Li5Cl4Br (R-3m)

Li5Cl4Br was modelled from Na5Cl4Br (R-3m) by replacing Na by Li.

Structure relaxed by PBEsol in the program Quantum ESPRESSO. Also run on that structure: the hybrid PBE0 (VASP). Relaxed separately: the machine-learned potential PET-OMat-S.

Computing times, on virtual CPUs of a shared server
Method | k-points | One run
PBEsol (Quantum ESPRESSO) | 8×8×8 | 2.6 min on 8 CPUs
r2SCAN+D4 (VASP) | 8×8×8 | not given
PBE0 (VASP) | 5×5×5 | not given
PET-OMat-S | n/a | under 1 s on 1 CPU
One run is the wall time to compute the 10-atom cell from scratch, at fixed geometry with those k-points, plus any analysis of its bands, orbitals and charges, which differs between methods.

The formation energy's elemental references include the Br2 molecule.

The crystal is trigonal (R-3m). Its primitive cell in JSON:
{"lattice_angstrom": [[-3.6336, 0.0, 0.0], [1.8168, -3.1468, 0.0], [1.8168, 1.0489, 14.8139]], "species": ["Li", "Li", "Li", "Li", "Li", "Cl", "Cl", "Cl", "Cl", "Br"], "fractional": [[0.7972, 0.3986, 0.1957], [0.0, 0.0, 0.0], [0.2028, 0.6014, 0.8043], [0.5941, 0.797, 0.3911], [0.4059, 0.203, 0.6089], [0.8042, 0.9021, 0.7063], [0.6014, 0.3007, 0.9021], [0.3986, 0.6993, 0.0979], [0.1958, 0.0979, 0.2937], [0.0, 0.5, 0.5]]}

Band gap (eV): PBEsol gives 5.10, PBE0 gives 7.24
Formation energy (eV/atom): PBEsol gives −1.845, PET-OMat-S gives −1.896
Volume per atom (Å³): PBEsol gives 16.94, PET-OMat-S gives 17.79
Bulk modulus (GPa): PET-OMat-S gives 30
Harmonic-mean electron mass (m_e): PBEsol gives 0.452
Harmonic-mean hole mass (m_e): PBEsol gives 0.82

In PBEsol the gap is direct; the valence edge is mainly Br p; the conduction edge is mainly Li s and Cl s.

At 0 K, local-orbital PBE in the program CP2K finds no imaginary vibration at the zone centre.